Relaxed structures: In2Ga2SeTe3

In In2Ga2SeTe3 at 4.5 GPa, every In atom was replaced by Ag, Au or Tl. Each began in the structure of In2Ga2SeTe3, and the atoms and the lattice relaxed at 4.5 GPa within its symmetry.

In2Ga2SeTe3 (Pmm2), at 4.5 GPa, relaxed in r2SCAN (VASP):
{"group": "Pmm2", "cell": {"a": 4.092, "b": 5.868, "c": 8.255}, "sites": [["Ga", "1a", 0, 0, 0.4838], ["Ga", "1d", 0.5, 0.5, 0.2526], ["In", "1a", 0, 0, 0.0195], ["In", "1d", 0.5, 0.5, 0.747], ["Se", "1c", 0.5, 0, 0.2583], ["Te", "1b", 0, 0.5, 0.0102], ["Te", "1b", 0, 0.5, 0.4869], ["Te", "1c", 0.5, 0, 0.7416]]}

Ag2Ga2SeTe3 (Pmm2), at 4.5 GPa, relaxed in r2SCAN (VASP):
{"group": "Pmm2", "cell": {"a": 3.92, "b": 5.636, "c": 8.087}, "sites": [["Ag", "1a", 0, 0, 0.0146], ["Ag", "1d", 0.5, 0.5, 0.7458], ["Ga", "1a", 0, 0, 0.4866], ["Ga", "1d", 0.5, 0.5, 0.2475], ["Se", "1c", 0.5, 0, 0.2697], ["Te", "1b", 0, 0.5, 0.0094], ["Te", "1b", 0, 0.5, 0.4872], ["Te", "1c", 0.5, 0, 0.7393]]}

Au2Ga2SeTe3 (Pmm2), at 4.5 GPa, relaxed in r2SCAN (VASP):
{"group": "Pmm2", "cell": {"a": 3.956, "b": 5.623, "c": 7.945}, "sites": [["Au", "1a", 0, 0, 0.0127], ["Au", "1d", 0.5, 0.5, 0.7446], ["Ga", "1a", 0, 0, 0.4863], ["Ga", "1d", 0.5, 0.5, 0.2478], ["Se", "1c", 0.5, 0, 0.2647], ["Te", "1b", 0, 0.5, 0.0031], ["Te", "1b", 0, 0.5, 0.491], ["Te", "1c", 0.5, 0, 0.7497]]}

Au2Ga2SeTe3 (Pmm2), at 4.5 GPa, relaxed in PBEsol (VASP):
{"group": "Pmm2", "cell": {"a": 3.937, "b": 5.573, "c": 7.849}, "sites": [["Au", "1a", 0, 0, 0.016], ["Au", "1d", 0.5, 0.5, 0.7435], ["Ga", "1a", 0, 0, 0.4872], ["Ga", "1d", 0.5, 0.5, 0.2465], ["Se", "1c", 0.5, 0, 0.261], ["Te", "1b", 0, 0.5, 0.4923], ["Te", "1b", 0, 0.5, 0.9992], ["Te", "1c", 0.5, 0, 0.7544]]}

Tl2Ga2SeTe3 (Pmm2), at 4.5 GPa, relaxed in r2SCAN (VASP):
{"group": "Pmm2", "cell": {"a": 3.908, "b": 6.1, "c": 8.738}, "sites": [["Ga", "1a", 0, 0, 0.4643], ["Ga", "1d", 0.5, 0.5, 0.272], ["Se", "1c", 0.5, 0, 0.2711], ["Te", "1b", 0, 0.5, 0.0605], ["Te", "1b", 0, 0.5, 0.4862], ["Te", "1c", 0.5, 0, 0.6859], ["Tl", "1a", 0, 0, 0.9835], ["Tl", "1d", 0.5, 0.5, 0.7763]]}

Tl2Ga2SeTe3 (Pmm2), at 4.5 GPa, relaxed in PBEsol (VASP):
{"group": "Pmm2", "cell": {"a": 3.968, "b": 5.88, "c": 8.506}, "sites": [["Ga", "1a", 0, 0, 0.4586], ["Ga", "1d", 0.5, 0.5, 0.276], ["Se", "1c", 0.5, 0, 0.2614], ["Te", "1b", 0, 0.5, 0.0586], ["Te", "1b", 0, 0.5, 0.4947], ["Te", "1c", 0.5, 0, 0.6902], ["Tl", "1a", 0, 0, 0.9793], ["Tl", "1d", 0.5, 0.5, 0.7812]]}
